Computed properties of HfGe2SiO8 (Pmmm)

HfGe2SiO8 was built from SnGe2SiO8 (Pmmm; itself made from SiO2 by substitution) by replacing Sn by Hf.

We optimised the atoms and lattice with plane-wave PBE, keeping the symmetry. We then ran the hybrid HSE06 on the result. For comparison we relaxed it with the machine-learned potential SevenNet-l3i5 and r2SCAN.

Computing times, on virtual CPUs of a shared Intel Xeon (Granite Rapids) server
Method | k-points | One run
PBE | 8×4×4 | 51 s on 1 CPU
r2SCAN | 8×4×4 | 37 s on 1 CPU
HSE06 | 5×2×2 | 3.8 min on 1 CPU
SevenNet-l3i5 | n/a | under 1 s on 1 CPU
One run is the wall time to compute the 12-atom cell from scratch, at fixed geometry with those k-points, plus any analysis of its bands, orbitals and charges, which differs between methods.

data_HfGe2SiO8
_symmetry_space_group_name_H-M 'Pmmm'
_symmetry_Int_Tables_number 47
_cell_length_a 2.935
_cell_length_b 6.468
_cell_length_c 6.471
_cell_angle_alpha 90
_cell_angle_beta 90
_cell_angle_gamma 90
loop_
_atom_site_label
_atom_site_fract_x
_atom_site_fract_y
_atom_site_fract_z
O1 0 0 0.2981
O2 0.5 0.2875 0.5
O3 0 0.5 0.1826
O4 0.5 0.181 0
Si1 0 0 0
Ge1 0.5 0 0.5
Ge2 0.5 0.5 0
Hf1 0 0.5 0.5

Hf has 6 O at 2.01 to 2.05 Å; Si has 6 O at 1.88 to 1.93 Å; Ge has 6 O at 1.86 to 2.06 Å.

At 0 K, PBE finds no imaginary vibration at the zone centre.

Property | Method and value
Band gap (eV) | PBE gives 1.37, HSE06 gives 3.12, r2SCAN gives 2.22
Formation energy (eV/atom) | PBE gives −2.149, SevenNet-l3i5 gives −2.204, r2SCAN gives −2.400
Volume per atom (Å³) | PBE gives 10.24, SevenNet-l3i5 gives 10.17, r2SCAN gives 9.86
Bulk modulus (GPa) | PBE gives 209, SevenNet-l3i5 gives 221
Harmonic-mean electron mass (m_e) | PBE gives 0.302
Harmonic-mean hole mass (m_e) | PBE gives 1.95
Shear modulus (GPa) | PBE gives 116, SevenNet-l3i5 gives 117

In PBE the gap is direct; the valence edge is mainly O p; the conduction edge is mainly Ge s, Hf d and O s.